Ti2PdRh5 (I4/mmm)

This crystal was modelled from TiIr3 (Pm-3m) by replacing 83.3% of the Ir by Rh in an ordered pattern, then replacing Ir by Pd.

Method
We optimised the atoms and lattice with plane-wave r2SCAN in VASP, keeping the symmetry. We then ran the hybrid HSE06 (VASP) on the result. For comparison we relaxed it with PBEsol (VASP).

Computing times, on virtual CPUs of a shared Intel Xeon server
Method | k-points | One run
r2SCAN (VASP) | 9×9×9 | not given
r2SCAN (GPAW) | 9×9×9 | 5.7 min on 8 CPUs
PBEsol (VASP) | 9×9×9 | not given
LAK (VASP) | 9×9×9 | not given
HSE06 (VASP) | 8×8×8 | not given
One run is the wall time to compute the 8-atom cell from scratch, at fixed geometry with those k-points, plus any analysis of its bands, orbitals and charges, which differs between methods. HSE06 (VASP) takes its exact exchange from every second k-point along each axis.

HSE06 tends to make a metal's bands too wide and its moments too large, so a GGA is often nearer to measurement. The density of states is a broadened average over interpolated bands, and can be 20% or more from the value at the Fermi level itself.

Structure
The crystal is tetragonal (I4/mmm). Its primitive cell in JSON:
{"lattice_angstrom": [[3.8527, 0.0, 3.8527], [0.0, 3.8014, 3.8527], [-3.8527, 0.0, 3.8527]], "species": ["Ti", "Ti", "Rh", "Rh", "Rh", "Rh", "Rh", "Pd"], "fractional": [[0.0, 0.0, 0.0], [0.5, 0.0, 0.5], [0.0, 0.5, 0.0], [0.5, 0.5, 0.5], [0.5, 0.0, 0.0], [0.0, 0.5, 0.5], [0.5, 0.5, 0.0], [0.0, 0.0, 0.5]]}

Properties
Property | Method and value
Formation energy (eV/atom) | r2SCAN gives −0.653, PBEsol gives −0.628
Volume per atom (Å³) | r2SCAN gives 14.11, PBEsol gives 13.81
Density of states at E_F (states/eV per atom) | r2SCAN gives 0.76, HSE06 gives 0.51, PBEsol gives 0.79

It has no band gap in r2SCAN, and the states at the Fermi level are mainly Rh d. It has none in HSE06 either.

Stability
At 0 K, the machine-learned potential PET-OMAD-S finds no imaginary vibration in a supercell of 64 atoms.